Relaxed structures: Pd2TeSe3

Sheets with different numbers of (010) layers were taken from layered Pd2TeSe3, stacked as in the bulk. Indices refer to the conventional cell of the ordered crystal (P21). Each sheet stands free in vacuum, and its atoms and in-plane lattice relaxed.

A sheet of Pd2TeSe3 (P21), 1 layer, relaxed in rev-vdW-DF2 (Quantum ESPRESSO):
6
Lattice="5.7523 -0.0072 0 -0.0573 6.0003 0 0 0 14.691" pbc="T T F"
Se 3.75 2.188 6.438
Se 2.123 5.187 6.57
Pd 1.55 2.914 7.309
Pd 4.342 5.969 7.297
Se 0.906 0.659 8.035
Te 4.963 3.623 8.226

A sheet of Pd2TeSe3 (P21), 2 layers, relaxed in rev-vdW-DF2 (Quantum ESPRESSO):
12
Lattice="5.8676 -0.0069 0 -0.0581 6.0371 0 0 0 19.0831" pbc="T T F"
Se 3.735 2.246 6.725
Se 2.135 5.285 6.878
Pd 1.56 3.007 7.647
Pd 4.403 0.054 7.67
Se 0.857 0.722 8.296
Te 5.038 3.7 8.431
Se 2.045 3.757 10.633
Se 3.687 0.732 10.693
Pd 4.328 3.049 11.322
Pd 1.347 6.025 11.329
Se 4.964 5.305 12.127
Te 0.758 2.299 12.353
